Relaxed structures: In4AlP4Sb

One point defect at a time was put into In4AlP4Sb: In vacancy (site 1 of 4); In vacancy (site 2 of 4); Al interstitial. The perfect cell has 30 atoms. Its lattice was held, and the atoms relaxed.

A neutral In vacancy (site 1 of 4) in In4AlP4Sb (Cm), 30-atom cell, spin-polarized, relaxed in r2SCAN:
29
Lattice="-6.2991 -3.6368 0 -6.2991 3.6368 0 2.0997 -1.2123 -17.2578" pbc="T T T"
In -6.32 -1.235 -17.139
In -2.091 -1.183 -17.139
P -4.188 -2.482 -16.404
P -6.244 1.231 -16.404
P -2.204 1.272 -16.411
Al -4.186 -2.457 -14.067
Al -6.264 1.217 -14.067
Al -2.104 1.215 -14.084
P -8.379 -0.005 -13.361
P -4.185 -0.015 -13.361
P 0.01 -0.006 -13.356
In -8.392 0 -10.83
In -4.196 -0.006 -10.83
In 0 0 -10.826
Sb -6.29 -1.215 -9.479
Sb -2.092 -1.219 -9.479
Sb -4.189 2.418 -9.486
In -6.3 -1.207 -6.606
In -2.105 -1.214 -6.606
In -4.202 2.426 -6.613
P -4.21 -2.428 -5.788
P -6.301 1.223 -5.788
P -2.097 1.211 -5.798
In -4.27 -2.456 -3.162
In -2.051 1.184 -3.179
In -6.307 1.289 -3.162
P -8.407 0.002 -2.454
P -4.205 0.006 -2.454
P -0.016 0.009 -2.214

A neutral In vacancy (site 1 of 4) in In4AlP4Sb (Cm), 30-atom cell, spin-polarized, relaxed in PBEsol (doubtful):
29
Lattice="-6.2715 -3.6209 0 -6.2715 3.6209 0 2.0905 -1.207 -17.1787" pbc="T T T"
In -6.265 -1.203 -17.008
In -2.091 -1.214 -17.008
P -4.18 -2.612 -16.402
P -6.099 1.306 -16.402
P -2.245 1.296 -16.401
Al -4.181 -2.44 -14.06
Al -6.249 1.22 -14.06
Al -2.115 1.221 -14.058
P -8.351 0.008 -13.335
P -4.182 -0.014 -13.335
P -0.013 0.007 -13.331
In -8.353 0.003 -10.812
In -4.179 -0.009 -10.812
In -0.006 0.004 -10.808
Sb -6.268 -1.206 -9.429
Sb -2.09 -1.211 -9.429
Sb -4.177 2.412 -9.446
In -6.275 -1.201 -6.555
In -2.098 -1.207 -6.555
In -4.181 2.414 -6.57
P -4.195 -2.42 -5.735
P -6.273 1.222 -5.735
P -2.087 1.205 -5.734
In -4.261 -2.458 -3.111
In -2.016 1.164 -3.111
In -6.273 1.298 -3.111
P -8.363 0.001 -2.416
P -4.183 0 -2.416
P -0.002 0.001 -2.076

A neutral In vacancy (site 2 of 4) in In4AlP4Sb (Cm), 30-atom cell, spin-polarized, relaxed in r2SCAN:
29
Lattice="-6.2991 -3.6368 0 -6.2991 3.6368 0 2.0997 -1.2123 -17.2578" pbc="T T T"
In -6.283 -1.238 -17.252
In -2.069 -1.213 -17.252
P -4.178 -2.434 -16.36
P -6.28 1.198 -16.36
P -2.09 1.206 -16.359
Al -4.187 -2.427 -14.014
Al -6.29 1.203 -14.014
Al -2.096 1.21 -14.012
P -8.39 -0.002 -13.327
P -4.193 -0.007 -13.327
P 0.009 -0.005 -13.337
In -8.399 -0.002 -10.782
In -4.198 0.001 -10.782
In -0.016 0.009 -10.793
Sb -6.3 -1.217 -9.43
Sb -2.096 -1.209 -9.43
Sb -4.2 2.425 -9.445
In -6.391 -1.254 -6.509
In -2.109 -1.112 -6.509
In -4.131 2.385 -6.537
P -4.208 -2.423 -5.842
P -6.305 1.219 -5.842
P -2.119 1.224 -5.523
In -4.229 -2.453 -3.248
In -6.289 1.252 -3.248
P -8.383 -0.065 -2.531
P -4.136 0.019 -2.531
P -0.13 0.075 -2.542
In -6.294 3.634 -0.016

A neutral In vacancy (site 2 of 4) in In4AlP4Sb (Cm), 30-atom cell, spin-polarized, relaxed in PBEsol (doubtful):
29
Lattice="-6.2715 -3.6209 0 -6.2715 3.6209 0 2.0905 -1.207 -17.1787" pbc="T T T"
P -4.174 -2.408 -16.318
P -6.273 1.198 -16.318
P -2.099 1.212 -16.317
Al -4.176 -2.409 -13.969
Al -6.274 1.201 -13.969
Al -2.099 1.212 -13.967
P -8.364 0.003 -13.278
P -4.185 0 -13.278
P 0 0 -13.299
In -0.003 0.002 -10.761
In -8.359 -0.009 -10.738
In -4.172 0.002 -10.738
Sb -6.269 -1.219 -9.362
Sb -2.079 -1.203 -9.362
Sb -4.18 2.413 -9.36
In -6.37 -1.261 -6.437
In -2.092 -1.095 -6.437
In -4.089 2.361 -6.437
P -4.183 -2.412 -5.786
P -6.275 1.208 -5.786
P -2.094 1.209 -5.371
In -4.176 -2.407 -3.176
In -6.275 1.199 -3.176
P -8.366 -0.211 -2.578
P -4 0.11 -2.578
P -0.168 0.097 -2.578
In -8.363 -0.016 -0.051
In -4.168 0.009 -0.051
In -0.017 0.01 -0.048

A neutral Al interstitial in In4AlP4Sb (Cm), 30-atom cell, relaxed in r2SCAN:
31
Lattice="-6.2991 -3.6368 0 -6.2991 3.6368 0 2.0997 -1.2123 -17.2578" pbc="T T T"
In -10.423 -1.2 -17.171
In -6.204 -1.167 -17.171
In -2.045 -1.166 -17.163
P -8.309 -2.381 -16.368
P -4.125 -2.407 -16.368
P -6.237 1.254 -16.381
Al -8.314 -2.392 -14.027
Al -4.118 -2.397 -14.027
Al -6.221 1.245 -14.039
P -4.105 0.024 -13.467
P -6.218 -3.593 -13.432
P -8.328 0.025 -13.432
In -4.53 0.269 -10.978
In 0.064 -0.31 -10.923
In -8.03 0.217 -10.923
Sb -2.283 -1.028 -9.493
Sb -6.236 -1.414 -9.437
Sb -10.225 -1.049 -9.437
Al -6.251 1.262 -8.714
In -6.231 -1.301 -6.569
In -10.32 -1.11 -6.569
In -2.135 -1.114 -6.612
P -6.23 1.251 -6.046
P -8.331 -2.398 -5.702
P -4.121 -2.38 -5.702
In -6.229 1.25 -3.376
In -8.33 -2.392 -3.16
In -4.125 -2.383 -3.16
P -6.226 -3.63 -2.454
P -8.3 0.051 -2.454
P -4.161 0.056 -2.448

A neutral Al interstitial in In4AlP4Sb (Cm), 30-atom cell, relaxed in PBEsol:
31
Lattice="-6.2715 -3.6209 0 -6.2715 3.6209 0 2.0905 -1.207 -17.1787" pbc="T T T"
In -10.379 -1.193 -17.089
In -6.18 -1.161 -17.089
In -2.036 -1.161 -17.08
P -8.275 -2.369 -16.293
P -4.109 -2.395 -16.293
P -6.21 1.249 -16.307
Al -8.279 -2.38 -13.952
Al -4.101 -2.386 -13.952
Al -6.196 1.241 -13.964
P -6.193 -3.576 -13.378
P -8.294 0.026 -13.378
P -4.089 0.025 -13.416
In 0.058 -0.372 -10.883
In -7.943 0.253 -10.883
In -4.55 0.291 -10.941
Sb -6.205 -1.447 -9.405
Sb -10.145 -1.028 -9.405
Sb -2.312 -1.001 -9.449
Al -6.221 1.256 -8.622
In -6.2 -1.287 -6.552
In -10.28 -1.112 -6.552
In -2.115 -1.115 -6.589
P -6.2 1.243 -5.981
P -8.291 -2.388 -5.687
P -4.101 -2.372 -5.687
In -6.201 1.244 -3.339
In -8.294 -2.381 -3.154
In -4.108 -2.373 -3.154
P -6.2 -3.61 -2.443
P -8.268 0.049 -2.443
P -4.14 0.054 -2.436
